Computed properties of ZrIrCu (Cmcm)

The starting structure is a calculated one from the Alexandria database (agm005654934).

How was it computed?
We optimised the atoms and lattice with plane-wave r2SCAN in our DFT code, keeping the symmetry. For comparison we relaxed it with the hybrid HSE06 (our DFT code), PBEsol (our DFT code) and the machine-learned potential SevenNet-0.

Computing times, on virtual CPUs of a shared AMD EPYC server
Method | k-points | One run
r2SCAN (our DFT code) | 9×9×7 | 62 s on 1 CPU
r2SCAN (GPAW) | 9×9×7 | not given
PBEsol (our DFT code) | 9×9×7 | 44 s on 1 CPU
TM (VASP) | 9×9×7 | not given
r2SCAN+D3(BJ)-ATM+SOC (our DFT code) | 9×9×7 | 72 s on 2 CPUs
HSE06 (our DFT code) | 7×7×6 | 51 s on 4 CPUs
SevenNet-0 | n/a | under 1 s on 1 CPU
One run is the wall time to compute the 6-atom cell from scratch, at fixed geometry with those k-points, plus any analysis of its bands, orbitals and charges, which differs between methods.

HSE06 tends to make a metal's bands too wide and its moments too large, so a GGA is often nearer to measurement. The density of states is a broadened average over interpolated bands, and can be 20% or more from the value at the Fermi level itself.

What does the calculation predict?
Property | Method and value
Formation energy (eV/atom) | r2SCAN gives −0.651, HSE06 gives −0.675, PBEsol gives −0.574, SevenNet-0 gives −0.546
Volume per atom (Å³) | r2SCAN gives 16.36, HSE06 gives 16.36, PBEsol gives 16.03, SevenNet-0 gives 16.62
Bulk modulus (GPa) | HSE06 gives 182, PBEsol gives 193, SevenNet-0 gives 149
Density of states at E_F (states/eV per atom) | r2SCAN gives 0.56, HSE06 gives 0.47, PBEsol gives 0.58
Shear modulus (GPa) | HSE06 gives 60, PBEsol gives 69, SevenNet-0 gives 33
Debye temperature from elasticity (K) | HSE06 gives 298, PBEsol gives 319, SevenNet-0 gives 224
Highest phonon at Γ (cm⁻¹) | r2SCAN gives 228, HSE06 gives 233, PBEsol gives 237, SevenNet-0 gives 193

It has no band gap in r2SCAN. It has none in HSE06 either.

What is known of its stability?
At 0 K, r2SCAN finds no imaginary vibration at the zone centre.

Where are the atoms?
The crystal is orthorhombic (Cmcm). Its primitive cell in extended XYZ format, in Å:
6
Lattice="2.093 -4.5955 0 2.093 4.5955 0 0 0 5.1024" pbc="T T T"
Cu 0 0 0
Cu 0 0 2.551
Zr 2.093 -1.945 1.276
Zr 2.093 1.945 3.827
Ir 2.093 0.912 1.276
Ir 2.093 -0.912 3.827